Relaxed structures: TeO2

One point defect at a time was put into TeO2: O vacancy; Te vacancy; F interstitial. The perfect cell has 24 atoms. Its lattice was held, and the atoms relaxed.

TeO2 (P41212), relaxed in r2SCAN (VASP):
{"group": "P4_12_12", "cell": {"a": 4.834, "c": 7.67}, "sites": [["O", "8b", 0.1392, 0.2608, 0.1844], ["Te", "4a", 0.0281, 0.0281, 0]]}

A neutral O vacancy in TeO2 (P41212), 24-atom cell, relaxed in r2SCAN (VASP):
23
Lattice="0 0 -6.8358 -6.8358 0 0 3.4179 7.6703 3.4179" pbc="T T T"
O -6.415 0.521 -4.803
O -0.452 3.352 -4.763
O -2.067 1.411 -3.925
O -4.819 2.441 -3.81
Te -0.045 1.921 -3.622
Te -3.628 3.845 -3.438
Te -0.021 5.71 -3.224
O 2.013 5.262 -3.035
O -2.116 6.216 -2.978
O -0.506 4.258 -2.14
O 0.352 7.108 -2.003
O -2.818 0.657 -1.358
O -3.783 3.39 -1.342
O -5.37 1.378 -0.418
Te -3.425 1.97 -0.167
Te -0.398 3.705 -0.038
Te 0.215 7.651 0.022
Te -3.389 5.762 0.192
O -1.348 5.329 0.38
O 1.43 6.324 0.499
O -3.77 4.325 1.361
O -2.953 7.165 1.394
Te -3.202 7.663 3.405

A neutral Te vacancy in TeO2 (P41212), 24-atom cell, relaxed in r2SCAN (VASP):
{"group": "C2", "cell": {"a": 16.795, "b": 6.836, "c": 6.836, "beta": 114.02}, "sites": [["O", "4c", 0.0212, 0.8201, 0.219], ["O", "4c", 0.0411, 0.2464, 0.7455], ["O", "4c", 0.0876, 0.4564, 0.1498], ["O", "4c", 0.1439, 0.5363, 0.7071], ["O", "4c", 0.1632, 0.0845, 0.2139], ["O", "4c", 0.1671, 0.934, 0.6957], ["O", "4c", 0.2094, 0.7079, 0.4264], ["O", "4c", 0.2318, 0.2479, 0.9571], ["Te", "2a", 0, 0.2682, 0], ["Te", "4c", 0.1089, 0.7498, 0.1431], ["Te", "4c", 0.1378, 0.2387, 0.6785], ["Te", "4c", 0.232, 0.7098, 0.7311]]}

A neutral F interstitial in TeO2 (P41212), 24-atom cell, spin-polarized, relaxed in r2SCAN (VASP):
25
Lattice="0 0 -6.8358 -6.8358 0 0 3.4179 7.6703 3.4179" pbc="T T T"
O -0.582 3.261 -4.911
O -6.422 0.409 -4.576
O -4.876 2.643 -4.338
O -1.978 1.457 -3.687
Te 0.115 2.052 -3.637
Te -3.634 3.814 -3.481
Te -3.227 7.643 -3.26
Te 0.026 5.828 -3.23
O 2.04 5.273 -3.134
O -2.012 6.271 -2.891
O -0.313 4.376 -2.073
O 0.483 7.203 -2.001
O -4.222 2.542 -1.936
O -2.951 0.303 -1.195
F -3.268 4.618 -1.117
O -1.396 2.503 -0.614
Te -3.476 1.9 -0.33
Te -0.183 3.819 -0.069
O -5.479 1.432 -0.029
Te 0.336 7.661 0.021
Te -3.18 5.977 0.332
O -1.182 5.423 0.365
O 1.613 6.284 0.358
O -3.532 4.517 1.402
O -2.835 7.378 1.59

A neutral F interstitial in TeO2 (P41212), 24-atom cell, spin-polarized, relaxed in PBEsol (GPAW):
25
Lattice="0 0 -6.8055 -6.8055 0 0 3.4028 7.4553 3.4028" pbc="T T T"
O -0.489 3.224 -4.806
O -6.383 0.279 -4.489
O -4.776 2.434 -4.261
O -1.948 1.451 -3.643
Te 0.147 1.967 -3.531
Te -3.555 3.684 -3.452
Te -3.125 0.002 -3.405
Te 0.025 5.656 -3.281
O 2.071 5.172 -3.216
Te -3.286 7.439 -3.236
O -2.009 6.069 -3.064
O -0.263 4.226 -2.047
O 0.426 7.07 -2.038
O -4.207 2.521 -1.855
F -3.119 4.604 -1.253
O -2.967 0.239 -1.193
O -1.385 2.402 -0.521
Te -3.46 1.832 -0.252
O -5.512 1.458 0.021
Te -0.134 3.727 -0.028
Te -3.207 5.82 0.322
O 1.539 6.033 0.276
O -1.157 5.351 0.4
O -3.516 4.264 1.315
O -3.023 7.277 1.58
